Magnetic moments of HfFeP (Pnma)

The starting structure is Materials Project mp-22434.

VASP relaxed the atoms and the lattice in PBE, with PBE PAW potentials (P, Fe_pv, Hf_pv), a 520 eV cutoff, Gaussian smearing of 0.1 eV and 4×7×4 k-points along the computed cell's own vectors. The spins are collinear and spin–orbit coupling is left out, so no moment has an orbital part. An atom's moment is the part within a sphere round it, so the atoms' moments needn't add up to the cell's.

Computing times, on virtual CPUs of a shared Intel Xeon server
Method | k-points | Work | Runs | Total CPU time
PBE (VASP) | 4×7×4 | 1 cell of 12 atoms, relaxed | 5 | 3 h
A total includes any relaxation, mostly from another method's geometry, and further runs for band edges, spin states, other properties or references, whose cells and meshes can differ.

The PBE formation energy is against the pure elements, each relaxed by the same method, and has no fitted corrections. In a test on known compounds, such values lay typically 0.05 eV per atom from measured enthalpies, and over 0.18 in one case of ten. It doesn't show whether the crystal is stable against other compounds.

The crystal is orthorhombic (Pnma). Its 12-atom cell in POSCAR format:
HfFeP
1.0
6.2378 0 0
0 3.7303 0
0 0 7.0226
P Fe Hf
4 4 4
Direct
0.7808 0.25 0.6146
0.2192 0.75 0.3854
0.2808 0.25 0.8854
0.7192 0.75 0.1146
0.3514 0.75 0.0625
0.6486 0.25 0.9375
0.8514 0.75 0.4375
0.1486 0.25 0.5625
0.0168 0.25 0.185
0.9832 0.75 0.815
0.5168 0.25 0.315
0.4832 0.75 0.685

Spin moments in μB, in the same order of atoms:
PBE: 0.00 0.00 0.00 0.00 0.00 0.00 0.00 0.00 0.00 0.00 0.00 0.00

Property | Method and value
Net spin moment of the 12-atom cell | PBE gives 0.00 μB
Formation energy | PBE gives −1.053 eV/atom
Volume | PBE gives 13.62 Å³ per atom

In PBE the state given has no atom with a moment of 0.1 μB or more, and no gap or one of under 0.1 eV. Its spins started with sizes of 3 μB on Fe. The crystal was first relaxed from a start with parallel spins, and two other patterns of signs were then tried at that geometry. Both ended with much the same moments as the first. An order that wasn't tried may lie lower. The relaxation kept the symmetry of the atoms and their starting spins. Any distortions of under 0.02 Å were then averaged out.